MgHgZn2Te2Se2 (C2)

This crystal was derived from MgHgZn2Se4 (I-42m) by replacing 50% of the Se by Te in an ordered pattern.

The geometry is from r2SCAN (our DFT code, 500 eV cutoff) under symmetry constraints. Values from the hybrid HSE06 (our DFT code) and PBEsol (our DFT code) follow a separate relaxation.

Computing times, on virtual CPUs of a shared AMD EPYC server
Method | k-points | One run
r2SCAN (our DFT code) | 6×6×6 | 2.8 min on 1 CPU
PBEsol (our DFT code) | 6×6×6 | 2 min on 1 CPU
r2SCAN+D4 (our DFT code) | 6×6×6 | 1.9 min on 1 CPU
DD-r2SCANH (our DFT code) | 4×4×4 | 68 s on 4 CPUs
HSE06 (our DFT code) | 3×3×3 | 1.9 min on 1 CPU
One run is the wall time to compute the 8-atom cell from scratch, at fixed geometry with those k-points, plus any analysis of its bands, orbitals and charges, which differs between methods. One run of DD-r2SCANH (our DFT code) leaves out the run for its permittivity. Semilocal runs correct the energies, forces and stresses of HSE06 (our DFT code) for a coarse k-mesh, and a single run's time leaves them out.

Spin-orbit coupling is left out of the properties listed below, though the crystal holds Hg and Te. The HSE06 k-mesh is coarse, which can put its gap about 0.05 eV off.

The crystal is monoclinic (C2). Its primitive cell in POSCAR format:
MgHgZn2Te2Se2
1.0
-3.0259 3.0186 6.1667
3.0268 -3.0186 6.1672
3.0259 3.0186 -6.1667
Mg Zn Te Se Hg
1 2 2 2 1
Direct
0.0331 0 0.0331
0.2435 0.774 0.518
0.7441 0.226 0.4696
0.8884 0.3752 0.9952
0.62 0.6248 0.5132
0.3773 0.8895 0.9956
0.1061 0.1105 0.4878
0.4875 0.5 0.9875

At 0 K, r2SCAN finds no imaginary vibration at the zone centre. Its r2SCAN energy of mixing from MgHgZn2Se4 and MgHgZn2Te4 in the I-42m structure is +10 meV/atom.

Property | Method and value
Band gap (eV) | r2SCAN gives 1.37, HSE06 gives 1.78, PBEsol gives 0.85
Formation energy (eV/atom) | r2SCAN gives −0.699, HSE06 gives −0.731, PBEsol gives −0.542
Volume per atom (Å³) | r2SCAN gives 28.17, HSE06 gives 28.39, PBEsol gives 27.61
Mean static permittivity | r2SCAN gives 11.6
Bulk modulus (GPa) | HSE06 gives 48, PBEsol gives 49

In r2SCAN the gap is direct; the valence edge is mainly Te p and Se p. MS0 in the program VASP has no result, as its relaxation didn't settle in 14 steps.